Relaxed structures: CdZn4S4Se

Biaxial strain was applied to CdZn4S4Se in the (0001) plane. Positive strain is tensile. Indices refer to the conventional cell of the ordered crystal (R3m). The atoms and the rest of the lattice relaxed, so that the only stress is the imposed one.

CdZn4S4Se (R3m), -0.75% biaxial strain in the (0001) plane, relaxed in PBEsol (VASP):
{"group": "R3m", "cell": {"a": 3.857, "c": 48.205}, "sites": [["Cd", "3a", 0, 0, 0.0002], ["S", "3a", 0, 0, 0.0523], ["S", "3a", 0, 0, 0.2483], ["S", "3a", 0, 0, 0.6447], ["S", "3a", 0, 0, 0.8515], ["Se", "3a", 0, 0, 0.4515], ["Zn", "3a", 0, 0, 0.2001], ["Zn", "3a", 0, 0, 0.401], ["Zn", "3a", 0, 0, 0.5968], ["Zn", "3a", 0, 0, 0.8036]]}

CdZn4S4Se (R3m), +0.75% biaxial strain in the (0001) plane, relaxed in PBEsol (VASP):
{"group": "R3m", "cell": {"a": 3.916, "c": 47.714}, "sites": [["Cd", "3a", 0, 0, 0.0002], ["S", "3a", 0, 0, 0.1483], ["S", "3a", 0, 0, 0.3548], ["S", "3a", 0, 0, 0.7514], ["S", "3a", 0, 0, 0.9475], ["Se", "3a", 0, 0, 0.5483], ["Zn", "3a", 0, 0, 0.1968], ["Zn", "3a", 0, 0, 0.4033], ["Zn", "3a", 0, 0, 0.5994], ["Zn", "3a", 0, 0, 0.8001]]}

CdZn4S4Se (R3m), +1.5% biaxial strain in the (0001) plane, relaxed in PBEsol (VASP):
{"group": "R3m", "cell": {"a": 3.945, "c": 47.476}, "sites": [["Cd", "3a", 0, 0, 0.9996], ["S", "3a", 0, 0, 0.0526], ["S", "3a", 0, 0, 0.2488], ["S", "3a", 0, 0, 0.6454], ["S", "3a", 0, 0, 0.8519], ["Se", "3a", 0, 0, 0.4519], ["Zn", "3a", 0, 0, 0.1998], ["Zn", "3a", 0, 0, 0.4005], ["Zn", "3a", 0, 0, 0.5966], ["Zn", "3a", 0, 0, 0.8031]]}

CdZn4S4Se (R3m), +1.5% biaxial strain in the (0001) plane, other dimensions held, relaxed in PBEsol (VASP):
{"group": "R3m", "cell": {"a": 3.945, "c": 47.956}, "sites": [["Cd", "3a", 0, 0, 0.9997], ["S", "3a", 0, 0, 0.0525], ["S", "3a", 0, 0, 0.2486], ["S", "3a", 0, 0, 0.6453], ["S", "3a", 0, 0, 0.8517], ["Se", "3a", 0, 0, 0.4518], ["Zn", "3a", 0, 0, 0.1999], ["Zn", "3a", 0, 0, 0.4006], ["Zn", "3a", 0, 0, 0.5967], ["Zn", "3a", 0, 0, 0.8032]]}
